Crystal record: NdNi6Sn6 (Cmcm)

The starting structure is that of DyFe6Sn6 (Cmcm), with Dy replaced by Nd, and Fe replaced by Ni.

Method
VASP relaxed the atoms and the lattice in PBE, with PBE PAW potentials (Ni_pv, Sn_d, Nd_3), a 520 eV cutoff, Gaussian smearing of 0.1 eV and 4×4×5 k-points along the computed cell's own vectors. The spins are collinear and spin–orbit coupling is left out, so no moment has an orbital part. An atom's moment is the part within a sphere round it, so the atoms' moments needn't add up to the cell's.

Computing times, on virtual CPUs of a shared server
Method | k-points | Work | Runs | Total CPU time
PBE (VASP) | 4×4×5 | 1 cell of 26 atoms, relaxed | 4 | 17 h
A total includes any relaxation, mostly from another method's geometry, and further runs for band edges, spin states, other properties or references, whose cells and meshes can differ.

The 4f electrons of Nd are frozen in the core, as in Nd³⁺, so no computed moment includes theirs. By Hund's rules the free ion has 3.27 μB, from spin and orbit together, and a crystal's field can lower that. The PBE formation energy is against the pure elements, each relaxed by the same method, and has no fitted corrections. In a test on known compounds, such values lay typically 0.05 eV per atom from measured enthalpies, and over 0.18 in one case of ten. It doesn't show whether the crystal is stable against other compounds.

Results
Property | Method and value
Net spin moment of the 26-atom cell, without the 4f electrons of Nd | PBE gives 0.00 μB
Formation energy | PBE gives −0.290 eV/atom
Volume | PBE gives 17.27 Å³ per atom

In PBE the state given has no atom with a moment of 0.1 μB or more, and no gap or one of under 0.1 eV. Its spins started with sizes of 1.5 μB on Ni. The crystal was first relaxed from a start with parallel spins, and two other patterns of signs were then tried at that geometry. Both ended with much the same moments as the first. An order that wasn't tried may lie lower. The relaxation kept the symmetry of the atoms and their starting spins. Any distortions of under 0.02 Å were then averaged out.

Structure
The crystal is orthorhombic, Cmcm (No. 63), with a = 8.691 Å, b = 18.921 Å, c = 5.462 Å. These and the sites are of the conventional cell, and the computed one has 26 atoms.

Element | Site | Position | Spin moment in PBE, without the 4f electrons of Nd (μB)
Ni | 8d | 1/4, 1/4, 0 | 0.00
Ni | 8e | 0.2477, 0, 0 | 0.00
Ni | 8g | 0.2473, 0.1248, 1/4 | 0.00
Sn | 8g | 0.1620, 0.3762, 1/4 | 0.00
Sn | 4c | 0, 0.0418, 1/4 | 0.00
Sn | 4c | 0, 0.5404, 1/4 | 0.00
Sn | 4c | 0, 0.2125, 1/4 | 0.00
Sn | 4c | 0, 0.7036, 1/4 | 0.00
Nd | 4c | 0, 0.1287, 3/4 | 0.00